Relaxed structures: SiO2

In SiO2, a fraction x of the Si atoms was replaced by Hf. Every composition used one cell of 12 atoms with 4 of these sites, and the atoms and the lattice relaxed.

HfSi3O8 (Immm), unstable to distortion according to a learned potential, relaxed in PBEsol (GPAW):
{"group": "Immm", "cell": {"a": 5.716, "b": 6.064, "c": 6.34}, "sites": [["Hf", "2d", 0, 0.5, 0], ["O", "4i", 0, 0, 0.1842], ["O", "4j", 0, 0.5, 0.3191], ["O", "8n", 0.2197, 0.2036, 0.5], ["Si", "2c", 0, 0, 0.5], ["Si", "4e", 0.2422, 0.5, 0.5]]}

HfSiO4 (I41md), unstable to distortion according to a learned potential, relaxed in PBEsol (GPAW):
{"group": "I4_1md", "cell": {"a": 6.412, "c": 5.996}, "sites": [["Hf", "4a", 0, 0, 0.4986], ["O", "8b", 0, 0.1876, 0.7844], ["O", "8b", 0, 0.1917, 0.2194], ["Si", "4a", 0, 0, 0.9938]]}

Hf3SiO8 (Immm), relaxed in PBEsol (GPAW):
{"group": "Immm", "cell": {"a": 6.199, "b": 6.589, "c": 6.666}, "sites": [["Hf", "2b", 0, 0.5, 0.5], ["Hf", "4f", 0.25, 0.5, 0], ["O", "4i", 0, 0, 0.2888], ["O", "4j", 0, 0.5, 0.1986], ["O", "8n", 0.2175, 0.1838, 0], ["Si", "2a", 0, 0, 0]]}
